Crystal record: Mo3Cr3Pb2 (R32)

Mo3Cr3Pb2 was derived from Mo3Cr3Si2 (R32) by replacing Si by Pb.

How was it computed?
PBEsol: plane-wave DFT (GPAW), gave the structure
PET-OMat-S: machine-learned potential, relaxed for itself

Computing times, on virtual CPUs of a shared server
Method | k-points | One run
PBEsol (GPAW) | 8×8×8 | 3.1 min on 8 CPUs
r2SCAN (VASP) | 8×8×8 | not given
PET-OMat-S | n/a | under 1 s on 1 CPU
One run is the wall time to compute the 8-atom cell from scratch, at fixed geometry with those k-points, plus any analysis of its bands, orbitals and charges, which differs between methods.

The density of states is a broadened average over interpolated bands, and can be 20% or more from the value at the Fermi level itself. The spins were started parallel, and another order may lie lower.

Where are the atoms?
The crystal is trigonal (R32). Its primitive cell in POSCAR format:
Mo3Cr3Pb2
1.0
2.8044 3.5745 -2.0637
2.8044 0 4.1274
2.8044 -3.5745 -2.0637
Pb Cr Mo
2 3 3
Direct
0.779 0.779 0.779
0.221 0.221 0.221
0.2805 0 0.7195
0.7195 0.2805 0
0 0.7195 0.2805
0.2639 0.5 0.7361
0.7361 0.2639 0.5
0.5 0.7361 0.2639

What is known of its stability?
At 0 K, PET-OMat-S finds no imaginary vibration in a supercell of 64 atoms.

What does the calculation predict?
Formation energy (eV/atom): PET-OMat-S gives 0.559
Spin moment per atom (μB): PBEsol gives 0.30
Volume per atom (Å³): PBEsol gives 15.52, PET-OMat-S gives 16.35
Bulk modulus (GPa): PET-OMat-S gives 117
Density of states at E_F (states/eV per atom): PBEsol gives 0.86

It has no band gap in PBEsol, and the states at the Fermi level are mainly Cr d and Mo d. In Quantum ESPRESSO, PBEsol gives a density of states at E_F of 0.79 states/eV per atom. Local-orbital PBE in the program CP2K has no result, as it failed a test of convergence.